Relaxed structures: Rh2PdSn

In Rh2PdSn, every Sn atom was replaced by Al, Ga or Sb. Each began in the structure of Rh2PdSn, and the atoms and the lattice relaxed within its symmetry.

Rh2PdSn (I4/mmm), relaxed in LDA (GPAW):
{"group": "I4/mmm", "cell": {"a": 4.04, "c": 7.274}, "sites": [["Pd", "2a", 0, 0, 0], ["Rh", "4d", 0, 0.5, 0.25], ["Sn", "2b", 0, 0, 0.5]]}

Rh2PdSn (I4/mmm), relaxed in r2SCAN+D3(BJ) (our DFT code):
{"group": "I4/mmm", "cell": {"a": 4.086, "c": 7.274}, "sites": [["Pd", "2a", 0, 0, 0], ["Rh", "4d", 0, 0.5, 0.25], ["Sn", "2b", 0, 0, 0.5]]}

Rh2PdAl (I4/mmm), relaxed in PBEsol (our DFT code):
{"group": "I4/mmm", "cell": {"a": 3.885, "c": 7.309}, "sites": [["Al", "2b", 0, 0, 0.5], ["Pd", "2a", 0, 0, 0], ["Rh", "4d", 0, 0.5, 0.25]]}

Rh2PdAl (I4/mmm), relaxed in LDA (GPAW):
{"group": "I4/mmm", "cell": {"a": 3.861, "c": 7.265}, "sites": [["Al", "2b", 0, 0, 0.5], ["Pd", "2a", 0, 0, 0], ["Rh", "4d", 0, 0.5, 0.25]]}

Rh2PdGa (I4/mmm), relaxed in PBEsol (our DFT code):
{"group": "I4/mmm", "cell": {"a": 3.912, "c": 7.238}, "sites": [["Ga", "2b", 0, 0, 0.5], ["Pd", "2a", 0, 0, 0], ["Rh", "4d", 0, 0.5, 0.25]]}

Rh2PdGa (I4/mmm), relaxed in LDA (GPAW):
{"group": "I4/mmm", "cell": {"a": 3.887, "c": 7.185}, "sites": [["Ga", "2b", 0, 0, 0.5], ["Pd", "2a", 0, 0, 0], ["Rh", "4d", 0, 0.5, 0.25]]}

Rh2PdGa (I4/mmm), relaxed in r2SCAN+D3(BJ) (our DFT code):
{"group": "I4/mmm", "cell": {"a": 3.926, "c": 7.191}, "sites": [["Ga", "2b", 0, 0, 0.5], ["Pd", "2a", 0, 0, 0], ["Rh", "4d", 0, 0.5, 0.25]]}

Rh2PdSb (I4/mmm), relaxed in LDA (GPAW):
{"group": "I4/mmm", "cell": {"a": 4.088, "c": 7.123}, "sites": [["Pd", "2a", 0, 0, 0], ["Rh", "4d", 0, 0.5, 0.25], ["Sb", "2b", 0, 0, 0.5]]}

Rh2PdAl (I4/mmm), held on the lattice of Rh2PdSn, relaxed in r2SCAN (our DFT code):
{"group": "I4/mmm", "cell": {"a": 4.107, "c": 7.307}, "sites": [["Al", "2b", 0, 0, 0.5], ["Pd", "2a", 0, 0, 0], ["Rh", "4d", 0, 0.5, 0.25]]}

Rh2PdAl (I4/mmm), held on the lattice of Rh2PdSn, relaxed in PBEsol (our DFT code):
{"group": "I4/mmm", "cell": {"a": 4.07, "c": 7.32}, "sites": [["Al", "2b", 0, 0, 0.5], ["Pd", "2a", 0, 0, 0], ["Rh", "4d", 0, 0.5, 0.25]]}

Rh2PdAl (I4/mmm), held on the lattice of Rh2PdSn, relaxed in LDA (GPAW):
{"group": "I4/mmm", "cell": {"a": 4.04, "c": 7.274}, "sites": [["Al", "2b", 0, 0, 0.5], ["Pd", "2a", 0, 0, 0], ["Rh", "4d", 0, 0.5, 0.25]]}
